Relaxed structures: Rb4H4TeS3

In Rb4H4TeS3, every Rb atom was replaced by Na or Cs. Each began in the structure of Rb4H4TeS3, and the atoms and the lattice relaxed within its symmetry.

Rb4H4TeS3 (Cm), relaxed in HSE06 (our DFT code):
{"group": "Cm", "cell": {"a": 14.833, "b": 5.451, "c": 9.765, "beta": 125.62}, "sites": [["H", "4b", 0.4912, 0.069, 0.2043], ["H", "4b", 0.4996, 0.4311, 0.7026], ["Rb", "2a", 0.0159, 0.5, 0.5211], ["Rb", "2a", 0.2377, 0.5, 0.3957], ["Rb", "2a", 0.2457, 0, 0.9736], ["Rb", "2a", 0.4864, 0.5, 0.0075], ["S", "2a", 0.0761, 0.5, 0.9172], ["S", "2a", 0.0805, 0, 0.4013], ["S", "2a", 0.4044, 0.5, 0.2585], ["Te", "2a", 0.3715, 0, 0.7268]]}

Rb4H4TeS3 (Cm), relaxed in r2SCAN (our DFT code):
{"group": "Cm", "cell": {"a": 14.657, "b": 5.44, "c": 9.731, "beta": 125.75}, "sites": [["H", "4b", 0.4907, 0.069, 0.2029], ["H", "4b", 0.4983, 0.4311, 0.6986], ["Rb", "2a", 0.0204, 0.5, 0.5259], ["Rb", "2a", 0.2366, 0.5, 0.3933], ["Rb", "2a", 0.2452, 0, 0.9778], ["Rb", "2a", 0.4858, 0.5, 0.0069], ["S", "2a", 0.0774, 0.5, 0.9198], ["S", "2a", 0.0836, 0, 0.4019], ["S", "2a", 0.4045, 0.5, 0.2612], ["Te", "2a", 0.3681, 0, 0.7258]]}

Rb4H4TeS3 (Cm), relaxed in r2SCAN+D3(BJ) (our DFT code):
{"group": "Cm", "cell": {"a": 14.408, "b": 5.39, "c": 9.656, "beta": 125.75}, "sites": [["H", "4b", 0.483, 0.4305, 0.3031], ["H", "4b", 0.4896, 0.0696, 0.7972], ["Rb", "2a", 0.2352, 0.5, 0.0182], ["Rb", "2a", 0.2438, 0, 0.6086], ["Rb", "2a", 0.4558, 0, 0.4696], ["Rb", "2a", 0.4965, 0.5, 0.9952], ["S", "2a", 0.0755, 0, 0.7371], ["S", "2a", 0.3939, 0.5, 0.599], ["S", "2a", 0.403, 0, 0.0798], ["Te", "2a", 0.1163, 0.5, 0.2764]]}

Rb4H4TeS3 (Cm), relaxed in BLYP+D3 (SIESTA):
{"group": "Cm", "cell": {"a": 14.481, "b": 5.509, "c": 10.184, "beta": 126.01}, "sites": [["H", "4b", 0.4906, 0.0704, 0.2052], ["H", "4b", 0.4991, 0.4294, 0.6994], ["Rb", "2a", 0.0517, 0.5, 0.5526], ["Rb", "2a", 0.2373, 0.5, 0.3798], ["Rb", "2a", 0.2448, 0, 0.9985], ["Rb", "2a", 0.4697, 0.5, 0.9916], ["S", "2a", 0.0716, 0.5, 0.9147], ["S", "2a", 0.0932, 0, 0.3877], ["S", "2a", 0.4064, 0.5, 0.2668], ["Te", "2a", 0.3455, 0, 0.7147]]}

Na4H4TeS3 (Cm), unstable to distortion according to a learned potential, relaxed in PBEsol (our DFT code):
{"group": "Cm", "cell": {"a": 12.623, "b": 4.793, "c": 8.396, "beta": 123.55}, "sites": [["H", "4b", 0.4605, 0.4195, 0.2935], ["H", "4b", 0.4968, 0.0807, 0.8069], ["Na", "2a", 0.0011, 0, 0.0052], ["Na", "2a", 0.2314, 0.5, 0.9951], ["Na", "2a", 0.2527, 0, 0.6134], ["Na", "2a", 0.4651, 0, 0.4771], ["S", "2a", 0.0923, 0, 0.7437], ["S", "2a", 0.3883, 0, 0.0669], ["S", "2a", 0.3887, 0.5, 0.6088], ["Te", "2a", 0.1311, 0.5, 0.2736]]}

Na4H4TeS3 (Cm), unstable to distortion according to a learned potential, relaxed in r2SCAN (our DFT code):
{"group": "Cm", "cell": {"a": 12.751, "b": 4.788, "c": 8.506, "beta": 122.61}, "sites": [["H", "4b", 0.0015, 0.4219, 0.8139], ["H", "4b", 0.4482, 0.422, 0.2914], ["Na", "2a", 0.2326, 0.5, 0.9977], ["Na", "2a", 0.2553, 0, 0.609], ["Na", "2a", 0.4753, 0, 0.4872], ["Na", "2a", 0.4994, 0.5, 0.9986], ["S", "2a", 0.093, 0, 0.7402], ["S", "2a", 0.3905, 0, 0.0632], ["S", "2a", 0.3941, 0.5, 0.6085], ["Te", "2a", 0.1255, 0.5, 0.2694]]}

Na4H4TeS3 (Cm), unstable to distortion according to a learned potential, relaxed in r2SCAN+D3(BJ) (our DFT code):
{"group": "Cm", "cell": {"a": 12.584, "b": 4.749, "c": 8.376, "beta": 122.48}, "sites": [["H", "4b", 0.0009, 0.4213, 0.8135], ["H", "4b", 0.4494, 0.4214, 0.2923], ["Na", "2a", 0.0003, 0, 0.0008], ["Na", "2a", 0.2323, 0.5, 0.9951], ["Na", "2a", 0.2557, 0, 0.6101], ["Na", "2a", 0.4728, 0, 0.4835], ["S", "2a", 0.0934, 0, 0.7407], ["S", "2a", 0.3896, 0, 0.0635], ["S", "2a", 0.3924, 0.5, 0.6081], ["Te", "2a", 0.1279, 0.5, 0.2711]]}

Na4H4TeS3 (Cm), unstable to distortion according to a learned potential, relaxed in BLYP+D3 (SIESTA):
{"group": "Cm", "cell": {"a": 12.831, "b": 4.812, "c": 8.73, "beta": 123.05}, "sites": [["H", "4b", 0.0017, 0.08, 0.6784], ["H", "4b", 0.4919, 0.08, 0.1872], ["Na", "2a", 0.0545, 0.5, 0.5673], ["Na", "2a", 0.2417, 0.5, 0.4063], ["Na", "2a", 0.2581, 0, 0.0296], ["Na", "2a", 0.4804, 0.5, 0.9951], ["S", "2a", 0.0811, 0, 0.3907], ["S", "2a", 0.084, 0.5, 0.9194], ["S", "2a", 0.3739, 0.5, 0.2448], ["Te", "2a", 0.3388, 0, 0.7311]]}

Cs4H4TeS3 (Cm), relaxed in HSE06 (our DFT code):
{"group": "Cm", "cell": {"a": 15.404, "b": 5.622, "c": 10.388, "beta": 125.43}, "sites": [["Cs", "2a", 0.0183, 0.5, 0.5226], ["Cs", "2a", 0.2413, 0.5, 0.4], ["Cs", "2a", 0.2455, 0, 0.973], ["Cs", "2a", 0.4872, 0.5, 0.0089], ["H", "4b", 0.493, 0.0669, 0.2078], ["H", "4b", 0.4955, 0.4331, 0.7039], ["S", "2a", 0.0695, 0.5, 0.9052], ["S", "2a", 0.0778, 0, 0.3945], ["S", "2a", 0.4093, 0.5, 0.2615], ["Te", "2a", 0.3739, 0, 0.7265]]}

Cs4H4TeS3 (Cm), relaxed in r2SCAN+D3(BJ) (our DFT code):
{"group": "Cm", "cell": {"a": 14.988, "b": 5.567, "c": 10.299, "beta": 126.18}, "sites": [["Cs", "2a", 0.2363, 0.5, 0.0213], ["Cs", "2a", 0.2405, 0, 0.6123], ["Cs", "2a", 0.4476, 0, 0.4627], ["Cs", "2a", 0.4984, 0.5, 0.9952], ["H", "4b", 0.488, 0.0674, 0.7912], ["H", "4b", 0.489, 0.4326, 0.3022], ["S", "2a", 0.0676, 0, 0.7308], ["S", "2a", 0.3929, 0.5, 0.6029], ["S", "2a", 0.4113, 0, 0.0909], ["Te", "2a", 0.1166, 0.5, 0.2817]]}

Cs4H4TeS3 (Cm), relaxed in BLYP+D3 (SIESTA):
{"group": "Cm", "cell": {"a": 15.085, "b": 5.697, "c": 10.793, "beta": 126.85}, "sites": [["Cs", "2a", 0.0112, 0, 0.0079], ["Cs", "2a", 0.2373, 0.5, 0.0104], ["Cs", "2a", 0.2398, 0, 0.6277], ["Cs", "2a", 0.4229, 0, 0.4436], ["H", "4b", 0.4876, 0.0682, 0.7827], ["H", "4b", 0.4919, 0.4316, 0.3016], ["S", "2a", 0.0644, 0, 0.728], ["S", "2a", 0.3841, 0.5, 0.6138], ["S", "2a", 0.414, 0, 0.0924], ["Te", "2a", 0.1323, 0.5, 0.2921]]}

Cs4H4TeS3 (Cm), held on the lattice of Rb4H4TeS3, relaxed in HSE06 (our DFT code):
{"group": "Cm", "cell": {"a": 14.809, "b": 5.448, "c": 9.776, "beta": 125.53}, "sites": [["Cs", "2a", 0.2371, 0.5, 0.0264], ["Cs", "2a", 0.243, 0, 0.616], ["Cs", "2a", 0.4489, 0, 0.4614], ["Cs", "2a", 0.4962, 0.5, 0.9932], ["H", "4b", 0.4901, 0.0689, 0.7965], ["H", "4b", 0.4904, 0.431, 0.3049], ["S", "2a", 0.0647, 0, 0.7257], ["S", "2a", 0.3904, 0.5, 0.5917], ["S", "2a", 0.41, 0, 0.086], ["Te", "2a", 0.114, 0.5, 0.2812]]}

Cs4H4TeS3 (Cm), held on the lattice of Rb4H4TeS3, relaxed in PBEsol (our DFT code):
{"group": "Cm", "cell": {"a": 14.095, "b": 5.318, "c": 9.747, "beta": 125.94}, "sites": [["Cs", "2a", 0.0263, 0, 0.0212], ["Cs", "2a", 0.2394, 0.5, 0.9991], ["Cs", "2a", 0.2401, 0, 0.6364], ["Cs", "2a", 0.4152, 0, 0.4354], ["H", "4b", 0.487, 0.0728, 0.7861], ["H", "4b", 0.4931, 0.427, 0.2999], ["S", "2a", 0.0496, 0, 0.7031], ["S", "2a", 0.373, 0.5, 0.6148], ["S", "2a", 0.4192, 0, 0.0915], ["Te", "2a", 0.1424, 0.5, 0.311]]}

Cs4H4TeS3 (Cm), held on the lattice of Rb4H4TeS3, relaxed in r2SCAN (our DFT code):
{"group": "Cm", "cell": {"a": 14.647, "b": 5.439, "c": 9.737, "beta": 125.7}, "sites": [["Cs", "2a", 0.0515, 0.5, 0.5561], ["Cs", "2a", 0.2365, 0.5, 0.3723], ["Cs", "2a", 0.2425, 0, 0.9916], ["Cs", "2a", 0.4689, 0.5, 0.9927], ["H", "4b", 0.4901, 0.4311, 0.6935], ["H", "4b", 0.4905, 0.0689, 0.2039], ["S", "2a", 0.0645, 0.5, 0.9126], ["S", "2a", 0.097, 0, 0.3992], ["S", "2a", 0.423, 0.5, 0.2891], ["Te", "2a", 0.3544, 0, 0.7069]]}

Cs4H4TeS3 (Cm), held on the lattice of Rb4H4TeS3, relaxed in r2SCAN+D3(BJ) (our DFT code):
{"group": "Cm", "cell": {"a": 14.477, "b": 5.396, "c": 9.636, "beta": 125.98}, "sites": [["Cs", "2a", 0.0289, 0, 0.0224], ["Cs", "2a", 0.2393, 0.5, 0.9911], ["Cs", "2a", 0.2431, 0, 0.6383], ["Cs", "2a", 0.4108, 0, 0.4291], ["H", "4b", 0.4895, 0.0694, 0.7955], ["H", "4b", 0.4896, 0.4305, 0.3039], ["S", "2a", 0.0486, 0, 0.6966], ["S", "2a", 0.3776, 0.5, 0.6118], ["S", "2a", 0.4213, 0, 0.0892], ["Te", "2a", 0.1373, 0.5, 0.3074]]}

Cs4H4TeS3 (Cm), held on the lattice of Rb4H4TeS3, relaxed in BLYP+D3 (SIESTA):
{"group": "Cm", "cell": {"a": 14.491, "b": 5.507, "c": 10.187, "beta": 126.05}, "sites": [["Cs", "2a", 0.0203, 0, 0.0141], ["Cs", "2a", 0.2394, 0.5, 0.0073], ["Cs", "2a", 0.2407, 0, 0.6296], ["Cs", "2a", 0.4211, 0, 0.4369], ["H", "4b", 0.4891, 0.0703, 0.7892], ["H", "4b", 0.4913, 0.4295, 0.305], ["S", "2a", 0.0574, 0, 0.712], ["S", "2a", 0.3762, 0.5, 0.6107], ["S", "2a", 0.412, 0, 0.086], ["Te", "2a", 0.1371, 0.5, 0.2994]]}
